Relaxed structures: NbOBr2

In NbOBr2, every O atom was replaced by S or Se. Each began in the structure of NbOBr2, and the atoms and the lattice relaxed within its symmetry.

NbOBr2 (C2), relaxed in HSE06+D3 (VASP):
{"group": "C2", "cell": {"a": 14.352, "b": 3.873, "c": 6.988, "beta": 105.24}, "sites": [["Br", "4c", 0.1271, 0.0437, 0.068], ["Br", "4c", 0.1503, 0.0365, 0.5821], ["Nb", "4c", 0.0002, 0.9967, 0.2863], ["O", "4c", 0.0005, 0.534, 0.2795]]}

NbOBr2 (C2), relaxed in rev-vdW-DF2 (VASP):
{"group": "C2", "cell": {"a": 13.97, "b": 3.875, "c": 7.028, "beta": 105.42}, "sites": [["Br", "4c", 0.1327, 0.0401, 0.0689], ["Br", "4c", 0.1559, 0.0353, 0.5842], ["Nb", "4c", 0.0004, 0.0058, 0.2852], ["O", "4c", 0.0012, 0.5297, 0.2783]]}

NbSBr2 (C2), relaxed in rev-vdW-DF2 (VASP):
{"group": "C2", "cell": {"a": 12.652, "b": 4.899, "c": 7.038, "beta": 106.68}, "sites": [["Br", "4c", 0.1458, 0.0557, 0.0742], ["Br", "4c", 0.1693, 0.0469, 0.5887], ["Nb", "4c", 0.0003, 0.9765, 0.2823], ["S", "4c", 0.0006, 0.5318, 0.2605]]}

NbSBr2 (C2), relaxed in r2SCAN+D3(BJ) (VASP):
{"group": "C2", "cell": {"a": 12.692, "b": 4.925, "c": 7.026, "beta": 106.61}, "sites": [["Br", "4c", 0.1446, 0.0554, 0.0737], ["Br", "4c", 0.168, 0.0464, 0.5879], ["Nb", "4c", 0.0003, 0.9737, 0.2829], ["S", "4c", 0.0006, 0.5353, 0.2595]]}

NbSeBr2 (C2), relaxed in rev-vdW-DF2 (VASP):
{"group": "C2", "cell": {"a": 12.377, "b": 5.222, "c": 7.04, "beta": 107.13}, "sites": [["Br", "4c", 0.1488, 0.0538, 0.0767], ["Br", "4c", 0.1727, 0.0466, 0.5898], ["Nb", "4c", 0, 0.9752, 0.2819], ["Se", "4c", 0.0007, 0.5352, 0.7477]]}

NbSeBr2 (C2), relaxed in r2SCAN+D3(BJ) (VASP):
{"group": "C2", "cell": {"a": 12.423, "b": 5.243, "c": 7.033, "beta": 107.06}, "sites": [["Br", "4c", 0.1473, 0.054, 0.076], ["Br", "4c", 0.1712, 0.0461, 0.5891], ["Nb", "4c", 0, 0.9723, 0.2826], ["Se", "4c", 0.0006, 0.5385, 0.748]]}
